Pb5S4Se (R-3m)

The starting structure is that of PbS (Fm-3m), with 1/5 of the S replaced by Se in one ordered arrangement.

VASP relaxed the cell in PBEsol, with PBE PAW potentials (S, Se, Pb_d), a 450 eV cutoff, Gaussian smearing of 0.02 eV. That geometry also served for MS2 (VASP) and PBE (Quantum ESPRESSO). A copy was also relaxed with the machine-learned potential MACE-MPA-0.

Computing times, on virtual CPUs of a shared server
Method | k-points | One run
PBEsol (VASP) | 7×7×7 | not given
PBE (Quantum ESPRESSO) | 7×7×7 | 3.7 min on 4 CPUs
MS2 (VASP) | 7×7×7 | not given
MACE-MPA-0 | n/a | under 1 s on 1 CPU
One run is the wall time to compute the 10-atom cell from scratch, at fixed geometry with those k-points, plus any analysis of its bands, orbitals and charges, which differs between methods.

Spin-orbit coupling is left out of the properties listed below, though the crystal holds Pb. The formation energy's elemental references include the S8 molecule.

The crystal is trigonal (R-3m). Its primitive cell in extended XYZ format, in Å:
10
Lattice="4.2014 0 0 -2.1007 -3.6385 0 0 2.4257 -17.1497" pbc="T T T"
S 2.101 -1.213 -12.08
S 0 0 -15.459
S 2.101 -1.213 -1.69
S 0 0 -5.07
Se 2.101 1.213 -8.575
Pb 0 0 -10.396
Pb 2.101 1.213 -13.771
Pb 0 0 0
Pb 0 -2.426 -3.379
Pb 2.101 -1.213 -6.754

Band gap (eV): PBEsol gives 0.19, MS2 gives 0.36, PBE gives 0.30
Formation energy (eV/atom): PBEsol gives −0.549, MACE-MPA-0 gives −0.548
Volume per atom (Å³): PBEsol gives 26.22, MACE-MPA-0 gives 27.84
Bulk modulus (GPa): MACE-MPA-0 gives 48
Highest TO phonon at Γ (cm⁻¹): PBEsol gives 231, MACE-MPA-0 gives 251

The PBEsol gap is so narrow that the bands may be crossed or inverted.

The polar vibrations of monochalcogenides of Ge, Sn or Pb are sensitive to the pseudopotential, the basis and, with a narrow gap or none, the k-mesh. Under one functional, two programs can differ on them by tens of cm⁻¹, and even on whether the cell is stable, so a difference between methods needn't come from the functional. At 0 K, PBEsol finds no imaginary vibration at the zone centre.